Crystal record: Zr2Cu3Ga (R-3m)

Zr2Cu3Ga was derived from Sc2Cu3Ga (R-3m) by replacing Sc by Zr.

The geometry is from r2SCAN (our DFT code, 500 eV cutoff) under symmetry constraints. Single-point runs followed with the hybrid HSE06 (our DFT code). Values from PBEsol (our DFT code) and the machine-learned potential PET-OMat-S follow a separate relaxation.

Computing times, on virtual CPUs of a shared AMD EPYC server
Method | k-points | One run
r2SCAN (our DFT code) | 10×10×10 | 2 min on 1 CPU
r2SCAN (GPAW) | 10×10×10 | not given
PBEsol (our DFT code) | 10×10×10 | 73 s on 1 CPU
r2SCAN+D3(BJ)-ATM (our DFT code) | 10×10×10 | 76 s on 1 CPU
HSE06 (our DFT code) | 8×8×8 | 37 s on 12 CPUs
PET-OMat-S | n/a | under 1 s on 1 CPU
One run is the wall time to compute the 6-atom cell from scratch, at fixed geometry with those k-points, plus any analysis of its bands, orbitals and charges, which differs between methods.

A machine-learned potential finds that this structure, once disturbed, distorts and gains at least 11 meV per atom. r2SCAN tends to overstate a metal's moments. HSE06 tends to make a metal's bands too wide and its moments too large, so a GGA is often nearer to measurement. The density of states is a broadened average over interpolated bands, and can be 20% or more from the value at the Fermi level itself. The spins were started parallel, and another order may lie lower.

Formation energy (eV/atom): r2SCAN gives −0.300, PBEsol gives −0.279, PET-OMat-S gives −0.241
Spin moment per atom (μB): r2SCAN gives 0.42, HSE06 gives 0.47, PBEsol gives 0.26
Volume per atom (Å³): r2SCAN gives 15.57, PBEsol gives 15.10, PET-OMat-S gives 15.65
Bulk modulus (GPa): PBEsol gives 136, PET-OMat-S gives 116
Density of states at E_F (states/eV per atom): r2SCAN gives 0.63, HSE06 gives 0.40, PBEsol gives 1.01
Shear modulus (GPa): PBEsol gives 63, PET-OMat-S gives 52

It has no band gap in r2SCAN. It has none in HSE06 either.

At 0 K, PBEsol finds no imaginary vibration at the zone centre, though PET-OMat-S finds it unstable, with imaginary vibration in a supercell of 48 atoms (down to 76i cm⁻¹).

data_Zr2Cu3Ga
_symmetry_space_group_name_H-M 'R-3m'
_symmetry_Int_Tables_number 166
_cell_length_a 5.101
_cell_length_b 5.101
_cell_length_c 12.434
_cell_angle_alpha 90
_cell_angle_beta 90
_cell_angle_gamma 120
loop_
_atom_site_label
_atom_site_fract_x
_atom_site_fract_y
_atom_site_fract_z
Zr1 0 0 0.3752
Cu1 0 0.5 0.5
Ga1 0 0 0